Relaxed structures: Ba2WO5

In Ba2WO5, one O atom in 20 (site 3 of 4) was replaced by P, S or Se. All runs used one cell of 32 atoms, in which the atoms and the lattice relaxed.

Ba2WO5 (Pnma), relaxed in r2SCAN:
{"group": "Pnma", "cell": {"a": 7.422, "b": 5.735, "c": 11.535}, "sites": [["Ba", "4c", 0.0219, 0.25, 0.2145], ["Ba", "4c", 0.1771, 0.75, 0.4157], ["O", "4a", 0, 0, 0], ["O", "4c", 0.0269, 0.75, 0.1947], ["O", "4c", 0.2251, 0.25, 0.4091], ["O", "8d", 0.1767, 0.0104, 0.6141], ["W", "4c", 0.178, 0.75, 0.0656]]}

Ba2WO5 (Pnma), relaxed in r2SCAN+D3(BJ)-ATM:
{"group": "Pnma", "cell": {"a": 7.392, "b": 5.72, "c": 11.503}, "sites": [["Ba", "4c", 0.0213, 0.25, 0.2147], ["Ba", "4c", 0.1764, 0.75, 0.4158], ["O", "4a", 0, 0, 0], ["O", "4c", 0.0256, 0.75, 0.195], ["O", "4c", 0.2238, 0.25, 0.4095], ["O", "8d", 0.1764, 0.0098, 0.6149], ["W", "4c", 0.1781, 0.75, 0.0661]]}

P substituting for O (site 3 of 4) in Ba2WO5 (Pnma), 1 in 20, spin-polarized, relaxed in r2SCAN:
32
Lattice="0 -5.7633 0 -7.529 0 0.0039 0.006 0 -11.8544" pbc="T T T"
W -1.364 -4.322 -11.3
Ba -4.813 -4.322 -11.037
O -5.562 -1.441 -10.828
O -2.422 -5.68 -10.669
O -2.422 -2.965 -10.669
P -7.383 -4.322 -9.391
Ba -0.232 -1.441 -9.309
Ba -4.019 -1.441 -8.362
O -3.967 -4.322 -8.107
O -6.146 -5.723 -7.141
O -6.146 -2.922 -7.141
O -1.772 -1.441 -6.924
Ba -1.46 -4.322 -6.696
W -5.099 -4.322 -6.618
O -3.757 -5.754 -5.841
O -3.757 -2.891 -5.841
W -2.46 -1.441 -5.103
Ba -6.204 -1.441 -4.873
O -5.827 -4.322 -4.805
O -1.368 -2.8 -4.51
O -1.368 -0.081 -4.51
O -3.593 -1.441 -3.617
Ba -3.628 -4.322 -3.402
Ba -7.33 -4.322 -2.577
O -7.288 -1.441 -2.32
O -5.114 -2.809 -1.357
O -5.114 -0.072 -1.357
O -2.069 -4.322 -1.248
Ba -2.349 -1.441 -1.143
W -6.195 -1.441 -0.788
O -0.072 -2.877 -0.133
O -0.072 -0.004 -0.133

P substituting for O (site 3 of 4) in Ba2WO5 (Pnma), 1 in 20, spin-polarized, relaxed in PBEsol:
32
Lattice="0 -5.7187 0 -7.4794 0 0.0097 0.0152 0 -11.6927" pbc="T T T"
W -1.355 -4.289 -11.109
Ba -4.761 -4.289 -10.891
O -5.495 -1.43 -10.652
O -2.413 -5.652 -10.484
O -2.413 -2.926 -10.484
P -7.284 -4.289 -9.252
Ba -0.205 -1.43 -9.167
Ba -3.992 -1.43 -8.264
O -3.939 -4.289 -8.023
O -6.13 -5.69 -7.057
O -6.13 -2.888 -7.057
O -1.764 -1.43 -6.868
Ba -1.478 -4.289 -6.634
W -5.073 -4.289 -6.531
O -3.737 -5.71 -5.766
O -3.737 -2.868 -5.766
W -2.43 -1.43 -5.039
Ba -6.149 -1.43 -4.801
O -5.785 -4.289 -4.717
O -1.334 -2.796 -4.465
O -1.334 -0.063 -4.465
O -3.552 -1.43 -3.542
Ba -3.594 -4.289 -3.351
Ba -7.279 -4.289 -2.527
O -7.261 -1.43 -2.3
O -5.078 -2.802 -1.35
O -5.078 -0.058 -1.35
O -2.053 -4.289 -1.225
Ba -2.314 -1.43 -1.105
W -6.156 -1.43 -0.767
O -0.07 -2.848 -0.112
O -0.07 -0.012 -0.112

P substituting for O (site 3 of 4) in Ba2WO5 (Pnma), 1 in 20, spin-polarized, relaxed in r2SCAN+D3(BJ)-ATM:
32
Lattice="0 -5.7452 0 -7.4942 0 0.0015 0.0022 0 -11.8056" pbc="T T T"
W -1.365 -4.309 -11.235
Ba -4.794 -4.309 -11.001
O -5.522 -1.436 -10.787
O -2.418 -5.669 -10.601
O -2.418 -2.949 -10.601
P -7.339 -4.309 -9.351
Ba -0.216 -1.436 -9.253
Ba -3.981 -1.436 -8.359
O -3.941 -4.309 -8.091
O -6.123 -5.709 -7.13
O -6.123 -2.909 -7.13
O -1.748 -1.436 -6.894
Ba -1.442 -4.309 -6.666
W -5.076 -4.309 -6.605
O -3.741 -5.735 -5.825
O -3.741 -2.883 -5.825
W -2.453 -1.436 -5.08
Ba -6.184 -1.436 -4.86
O -5.814 -4.309 -4.797
O -1.364 -2.795 -4.48
O -1.364 -0.078 -4.48
O -3.593 -1.436 -3.601
Ba -3.622 -4.309 -3.384
Ba -7.308 -4.309 -2.573
O -7.267 -1.436 -2.318
O -5.09 -2.803 -1.366
O -5.09 -0.07 -1.366
O -2.074 -4.309 -1.228
Ba -2.353 -1.436 -1.132
W -6.171 -1.436 -0.79
O -0.071 -2.867 -0.125
O -0.071 -0.006 -0.125

S substituting for O (site 3 of 4) in Ba2WO5 (Pnma), 1 in 20, relaxed in r2SCAN:
32
Lattice="0 -5.7923 0 -7.4659 0 0.0096 0.0147 0 -11.902" pbc="T T T"
W -1.294 -4.344 -11.386
Ba -4.796 -4.344 -11.015
O -5.531 -1.448 -10.871
O -2.374 -5.693 -10.737
O -2.374 -2.995 -10.737
S -7.358 -4.344 -9.417
Ba -0.37 -1.448 -9.45
Ba -4.082 -1.448 -8.326
O -3.986 -4.344 -8.133
O -6.133 -5.744 -7.086
O -6.133 -2.944 -7.086
O -1.781 -1.448 -6.977
Ba -1.404 -4.344 -6.768
W -5.074 -4.344 -6.607
O -3.716 -5.779 -5.861
O -3.716 -2.909 -5.861
W -2.41 -1.448 -5.147
Ba -6.138 -1.448 -4.856
O -5.751 -4.344 -4.769
O -1.311 -2.809 -4.566
O -1.311 -0.087 -4.566
O -3.525 -1.448 -3.643
Ba -3.544 -4.344 -3.445
Ba -7.246 -4.344 -2.589
O -7.211 -1.448 -2.306
O -5.02 -2.817 -1.342
O -5.02 -0.079 -1.342
O -2.071 -4.344 -1.233
Ba -2.357 -1.448 -1.143
W -6.101 -1.448 -0.794
O -0.049 -5.767 -0.159
O -0.049 -2.922 -0.159

S substituting for O (site 3 of 4) in Ba2WO5 (Pnma), 1 in 20, relaxed in PBEsol:
32
Lattice="0 -5.7464 0 -7.4059 0 0.0171 0.0267 0 -11.7746" pbc="T T T"
W -1.274 -4.31 -11.247
Ba -4.743 -4.31 -10.888
O -5.466 -1.437 -10.715
O -2.356 -5.663 -10.606
O -2.356 -2.957 -10.606
S -7.275 -4.31 -9.299
Ba -0.357 -1.437 -9.341
Ba -4.055 -1.437 -8.237
O -3.95 -4.31 -8.068
O -6.103 -5.714 -7.018
O -6.103 -2.906 -7.018
O -1.766 -1.437 -6.93
Ba -1.409 -4.31 -6.704
W -5.041 -4.31 -6.538
O -3.686 -5.733 -5.801
O -3.686 -2.887 -5.801
W -2.38 -1.437 -5.094
Ba -6.081 -1.437 -4.8
O -5.706 -4.31 -4.701
O -1.277 -2.801 -4.521
O -1.277 -0.072 -4.521
O -3.494 -1.437 -3.586
Ba -3.506 -4.31 -3.405
Ba -7.177 -4.31 -2.544
O -7.149 -1.437 -2.294
O -4.957 -2.808 -1.317
O -4.957 -0.065 -1.317
O -2.045 -4.31 -1.232
Ba -2.332 -1.437 -1.12
W -6.046 -1.437 -0.77
O -0.041 -5.73 -0.152
O -0.041 -2.889 -0.152

S substituting for O (site 3 of 4) in Ba2WO5 (Pnma), 1 in 20, relaxed in r2SCAN+D3(BJ)-ATM:
32
Lattice="0 -5.7732 0 -7.4347 0 0.0054 0.0079 0 -11.8387" pbc="T T T"
W -1.299 -4.33 -11.302
Ba -4.78 -4.33 -10.971
O -5.496 -1.443 -10.817
O -2.372 -5.681 -10.647
O -2.372 -2.979 -10.647
S -7.317 -4.33 -9.368
Ba -0.342 -1.443 -9.361
Ba -4.035 -1.443 -8.325
O -3.959 -4.33 -8.112
O -6.11 -5.731 -7.076
O -6.11 -2.929 -7.076
O -1.755 -1.443 -6.938
Ba -1.396 -4.33 -6.729
W -5.055 -4.33 -6.594
O -3.702 -5.76 -5.841
O -3.702 -2.899 -5.841
W -2.407 -1.443 -5.116
O -5.743 -4.33 -4.762
Ba -6.117 -1.443 -4.843
O -1.312 -2.804 -4.526
O -1.312 -0.083 -4.526
O -3.534 -1.443 -3.623
Ba -3.546 -4.33 -3.419
Ba -7.234 -4.33 -2.585
O -7.194 -1.443 -2.307
O -5.003 -2.811 -1.352
O -5.003 -0.075 -1.352
O -2.083 -4.33 -1.206
Ba -2.359 -1.443 -1.126
W -6.084 -1.443 -0.798
O -0.052 -5.751 -0.154
O -0.052 -2.909 -0.154

Se substituting for O (site 3 of 4) in Ba2WO5 (Pnma), 1 in 20, relaxed in r2SCAN:
32
Lattice="0 -5.8161 0 -7.4641 0 0.0229 0.0341 0 -12.2498" pbc="T T T"
W -1.261 -4.362 -11.88
Ba -4.748 -4.362 -11.388
O -5.561 -1.454 -11.258
O -2.361 -5.7 -11.228
O -2.361 -3.024 -11.228
Ba -0.527 -1.454 -9.961
Se -7.311 -4.362 -9.638
Ba -4.224 -1.454 -8.365
O -4.002 -4.362 -8.216
O -6.14 -5.755 -7.115
O -6.14 -2.969 -7.115
O -1.843 -1.454 -7.118
Ba -1.369 -4.362 -6.908
W -5.059 -4.362 -6.671
O -3.71 -5.799 -5.945
O -3.71 -2.925 -5.945
W -2.379 -1.454 -5.281
Ba -6.114 -1.454 -4.907
O -5.713 -4.362 -4.809
O -1.272 -2.812 -4.703
O -1.272 -0.096 -4.703
O -3.481 -1.454 -3.75
Ba -3.481 -4.362 -3.58
Ba -7.187 -4.362 -2.675
O -7.197 -1.454 -2.329
O -2.033 -4.362 -1.37
O -4.986 -2.823 -1.376
O -4.986 -0.085 -1.376
Ba -2.364 -1.454 -1.276
W -6.061 -1.454 -0.831
O -0.03 -5.768 -0.217
O -0.03 -2.956 -0.217

Se substituting for O (site 3 of 4) in Ba2WO5 (Pnma), 1 in 20, relaxed in PBEsol:
32
Lattice="0 -5.7709 0 -7.4084 0 0.0366 0.0568 0 -12.0664" pbc="T T T"
W -1.223 -4.328 -11.669
Ba -4.673 -4.328 -11.189
O -2.327 -5.67 -11.026
O -2.327 -2.987 -11.026
O -5.487 -1.443 -11.017
Ba -0.502 -1.443 -9.766
Se -7.213 -4.328 -9.468
Ba -4.203 -1.443 -8.264
O -3.977 -4.328 -8.136
O -1.829 -1.443 -7.062
O -6.114 -5.727 -7.022
O -6.114 -2.929 -7.022
Ba -1.392 -4.328 -6.824
W -5.031 -4.328 -6.582
O -3.679 -5.752 -5.871
O -3.679 -2.904 -5.871
W -2.352 -1.443 -5.215
Ba -6.063 -1.443 -4.827
O -5.665 -4.328 -4.72
O -1.239 -2.803 -4.647
O -1.239 -0.082 -4.647
O -3.448 -1.443 -3.679
Ba -3.438 -4.328 -3.524
Ba -7.114 -4.328 -2.601
O -7.13 -1.443 -2.3
O -2.001 -4.328 -1.357
O -4.922 -2.812 -1.327
O -4.922 -0.073 -1.327
Ba -2.331 -1.443 -1.239
W -6.009 -1.443 -0.782
O -0.019 -5.737 -0.203
O -0.019 -2.919 -0.203

Se substituting for O (site 3 of 4) in Ba2WO5 (Pnma), 1 in 20, relaxed in r2SCAN+D3(BJ)-ATM:
32
Lattice="0 -5.7964 0 -7.4451 0 0.0152 0.0218 0 -12.0856" pbc="T T T"
W -1.266 -4.347 -11.665
Ba -4.725 -4.347 -11.245
O -5.541 -1.449 -11.088
O -2.356 -5.688 -10.999
O -2.356 -3.007 -10.999
Ba -0.51 -1.449 -9.708
Se -7.257 -4.347 -9.513
Ba -4.189 -1.449 -8.351
O -3.987 -4.347 -8.168
O -6.126 -5.744 -7.078
O -6.126 -2.95 -7.078
O -1.821 -1.449 -7.06
Ba -1.391 -4.347 -6.827
W -5.053 -4.347 -6.628
O -3.702 -5.779 -5.896
O -3.702 -2.915 -5.896
W -2.388 -1.449 -5.22
Ba -6.109 -1.449 -4.867
O -5.717 -4.347 -4.776
O -1.28 -2.805 -4.639
O -1.28 -0.093 -4.639
O -3.49 -1.449 -3.698
Ba -3.503 -4.347 -3.512
Ba -7.203 -4.347 -2.651
O -7.193 -1.449 -2.323
O -4.985 -2.816 -1.376
O -4.985 -0.082 -1.376
O -2.06 -4.347 -1.31
Ba -2.354 -1.449 -1.225
W -6.062 -1.449 -0.822
O -0.04 -5.756 -0.205
O -0.04 -2.938 -0.205
